Monoclinic KMnV2O7 from first principles

The starting structure is that of CsCrV2O7 (P2/c), with Cr replaced by Mn, and Cs replaced by K.

VASP relaxed the atoms and the lattice in PBE+U, with PBE PAW potentials (O, K_sv, V_pv, Mn_pv), a 520 eV cutoff, Gaussian smearing of 0.05 eV, U = 3.25 eV on V d, U = 3.9 eV on Mn d and 3×5×3 k-points along the computed cell's own vectors. r2SCAN was run once at that geometry, with no U, from the same starting spins. The spins are collinear and spin–orbit coupling is left out, so no moment has an orbital part. An atom's moment is the part within a sphere round it, so the atoms' moments needn't add up to the cell's. In a test, such moments on V to Ni lay typically 0.2 to 0.4 μB from measured ordered moments. In a test, a search of spin orders like the one below ended with antiparallel spins for three in four known antiferromagnets, and with parallel ones for seven in eight ferromagnets.

Computing times, on virtual CPUs of a shared server
Method | k-points | Work | Runs | Total CPU time
PBE+U (VASP) | 3×5×3 | 1 cell of 22 atoms, relaxed | 3 | 67 min
r2SCAN (VASP) | 3×5×3 | 1 cell of 22 atoms, fixed geometry | 1 | 43 min
A total includes any relaxation, mostly from another method's geometry, and further runs for band edges, spin states, other properties or references, whose cells and meshes can differ.

The PBE+U formation energy is against the pure elements, each relaxed by the same method but with no U on V or Mn. It includes the fitted corrections of Wang et al. (2021) that the Materials Project uses: −0.687 eV for each O, −1.700 eV for each V and −1.668 eV for each Mn. In a test on known compounds, such values lay typically 0.05 eV per atom from measured enthalpies, and over 0.18 in one case of ten. It doesn't show whether the crystal is stable against other compounds.

The crystal is monoclinic, P2/c (No. 13), with a = 8.192 Å, b = 5.067 Å, c = 6.994 Å, β = 101.0°. These and the sites are of the conventional cell, and the computed one has 22 atoms.

Element | Site | Position | Spin moment in PBE+U (μB) | Spin moment in r2SCAN (μB)
O | 4g | 0.3548, 0.1214, 0.8859 | −0.02 | −0.02
O | 4g | 0.1144, 0.1440, 0.1163 | 0.01 | 0.02
O | 4g | 0.2063, 0.3302, 0.4772 | −0.06 | −0.04
O | 2e | 0, 0.7205, 1/4 | −0.04 | −0.01
K | 2f | 1/2, 0.4080, 1/4 | 0.00 | 0.00
V | 4g | 0.1702, 0.0080, 0.3781 | 0.11 | 0.13
Mn | 2c | 0, 1/2, 0 | 3.87 | 3.71

Net spin moment of the 22-atom cell: PBE+U gives 8.00 μB, r2SCAN gives 8.00 μB
Formation energy: PBE+U gives −2.278 eV/atom
Volume: PBE+U gives 12.95 Å³ per atom

In PBE+U the state given has parallel spins, and a gap at the computed k-points. Its spins started with sizes of 3 μB on V and 5 μB on Mn. The crystal was first relaxed from a start with parallel spins, and one other pattern of signs was then tried at that geometry. The first state is the one given. The other had antiparallel spins that cancel, and lay 5 meV per atom of Mn above it. So small a difference leaves the true order open. The relaxation kept the symmetry of the atoms and their starting spins. Any distortions of under 0.02 Å were then averaged out.